Relaxed structures: YZnSn

In YZnSn, one Sn atom in 12 was replaced by In or Pb. All runs used one cell of 36 atoms, in which the atoms and the lattice relaxed.

In substituting for Sn in YZnSn (P63/mmc), 1 in 12, relaxed in r2SCAN:
{"group": "P31m", "cell": {"a": 7.728, "c": 16.087}, "sites": [["In", "1a", 0, 0, 0.6132], ["Sn", "1a", 0, 0, 0.8851], ["Sn", "2b", "1/3", "2/3", 0.6155], ["Sn", "2b", "1/3", "2/3", 0.8858], ["Sn", "3c", 0, 0.3334, 0.1145], ["Sn", "3c", 0, 0.3345, 0.3864], ["Y", "3c", 0, 0.6659, 0.7491], ["Y", "3c", 0, 0.6671, 0.9995], ["Y", "3c", 0, 0.6678, 0.2505], ["Y", "3c", 0, 0.668, 0.5019], ["Zn", "1a", 0, 0, 0.1615], ["Zn", "1a", 0, 0, 0.3416], ["Zn", "2b", "1/3", "2/3", 0.1619], ["Zn", "2b", "1/3", "2/3", 0.339], ["Zn", "3c", 0, 0.3301, 0.659], ["Zn", "3c", 0, 0.3335, 0.8372]]}

In substituting for Sn in YZnSn (P63/mmc), 1 in 12, relaxed in PBEsol:
{"group": "P31m", "cell": {"a": 7.717, "c": 15.504}, "sites": [["In", "1a", 0, 0, 0.613], ["Sn", "1a", 0, 0, 0.885], ["Sn", "2b", "1/3", "2/3", 0.615], ["Sn", "2b", "1/3", "2/3", 0.8861], ["Sn", "3c", 0, 0.3334, 0.1141], ["Sn", "3c", 0, 0.3342, 0.3871], ["Y", "3c", 0, 0.6656, 0.7492], ["Y", "3c", 0, 0.6667, 0.5015], ["Y", "3c", 0, 0.6672, 0.9997], ["Y", "3c", 0, 0.6679, 0.2505], ["Zn", "1a", 0, 0, 0.1599], ["Zn", "1a", 0, 0, 0.3442], ["Zn", "2b", "1/3", "2/3", 0.1602], ["Zn", "2b", "1/3", "2/3", 0.3409], ["Zn", "3c", 0, 0.3304, 0.657], ["Zn", "3c", 0, 0.3334, 0.8387]]}

In substituting for Sn in YZnSn (P63/mmc), 1 in 12, relaxed in HSE06:
{"group": "P31m", "cell": {"a": 7.774, "c": 15.938}, "sites": [["In", "1a", 0, 0, 0.6128], ["Sn", "1a", 0, 0, 0.8852], ["Sn", "2b", "1/3", "2/3", 0.6154], ["Sn", "2b", "1/3", "2/3", 0.886], ["Sn", "3c", 0, 0.3333, 0.1143], ["Sn", "3c", 0, 0.3345, 0.3866], ["Y", "3c", 0, 0.6655, 0.7491], ["Y", "3c", 0, 0.6671, 0.5016], ["Y", "3c", 0, 0.6671, 0.9996], ["Y", "3c", 0, 0.6679, 0.2505], ["Zn", "1a", 0, 0, 0.1601], ["Zn", "1a", 0, 0, 0.3438], ["Zn", "2b", "1/3", "2/3", 0.1603], ["Zn", "2b", "1/3", "2/3", 0.3407], ["Zn", "3c", 0, 0.3302, 0.6573], ["Zn", "3c", 0, 0.3334, 0.8386]]}

Pb substituting for Sn in YZnSn (P63/mmc), 1 in 12, relaxed in r2SCAN:
{"group": "P31m", "cell": {"a": 7.722, "c": 16.19}, "sites": [["Pb", "1a", 0, 0, 0.6103], ["Sn", "1a", 0, 0, 0.8857], ["Sn", "2b", "1/3", "2/3", 0.6149], ["Sn", "2b", "1/3", "2/3", 0.886], ["Sn", "3c", 0, 0.3323, 0.385], ["Sn", "3c", 0, 0.3334, 0.1145], ["Y", "3c", 0, 0.6625, 0.4991], ["Y", "3c", 0, 0.6665, 0.2497], ["Y", "3c", 0, 0.6667, 0.0002], ["Y", "3c", 0, 0.6672, 0.7507], ["Zn", "1a", 0, 0, 0.1608], ["Zn", "1a", 0, 0, 0.3377], ["Zn", "2b", "1/3", "2/3", 0.1609], ["Zn", "2b", "1/3", "2/3", 0.3385], ["Zn", "3c", 0, 0.3336, 0.8394], ["Zn", "3c", 0, 0.3364, 0.663]]}

Pb substituting for Sn in YZnSn (P63/mmc), 1 in 12, relaxed in PBEsol:
{"group": "P31m", "cell": {"a": 7.704, "c": 15.648}, "sites": [["Pb", "1a", 0, 0, 0.6095], ["Sn", "1a", 0, 0, 0.8861], ["Sn", "2b", "1/3", "2/3", 0.6146], ["Sn", "2b", "1/3", "2/3", 0.8865], ["Sn", "3c", 0, 0.3319, 0.3853], ["Sn", "3c", 0, 0.3334, 0.1141], ["Y", "3c", 0, 0.6619, 0.499], ["Y", "3c", 0, 0.6664, 0.2496], ["Y", "3c", 0, 0.6667, 0.0003], ["Y", "3c", 0, 0.667, 0.7508], ["Zn", "1a", 0, 0, 0.1591], ["Zn", "1a", 0, 0, 0.3388], ["Zn", "2b", "1/3", "2/3", 0.1594], ["Zn", "2b", "1/3", "2/3", 0.34], ["Zn", "3c", 0, 0.3336, 0.8411], ["Zn", "3c", 0, 0.3364, 0.6617]]}

Pb substituting for Sn in YZnSn (P63/mmc), 1 in 12, relaxed in HSE06:
{"group": "P31m", "cell": {"a": 7.763, "c": 16.069}, "sites": [["Pb", "1a", 0, 0, 0.61], ["Sn", "1a", 0, 0, 0.8859], ["Sn", "2b", "1/3", "2/3", 0.6148], ["Sn", "2b", "1/3", "2/3", 0.8861], ["Sn", "3c", 0, 0.3323, 0.3852], ["Sn", "3c", 0, 0.3334, 0.1143], ["Y", "3c", 0, 0.6624, 0.4992], ["Y", "3c", 0, 0.6666, 0.2496], ["Y", "3c", 0, 0.6667, 0.0002], ["Y", "3c", 0, 0.6669, 0.7507], ["Zn", "1a", 0, 0, 0.1592], ["Zn", "1a", 0, 0, 0.3393], ["Zn", "2b", "1/3", "2/3", 0.1594], ["Zn", "2b", "1/3", "2/3", 0.3399], ["Zn", "3c", 0, 0.3335, 0.841], ["Zn", "3c", 0, 0.3359, 0.6614]]}
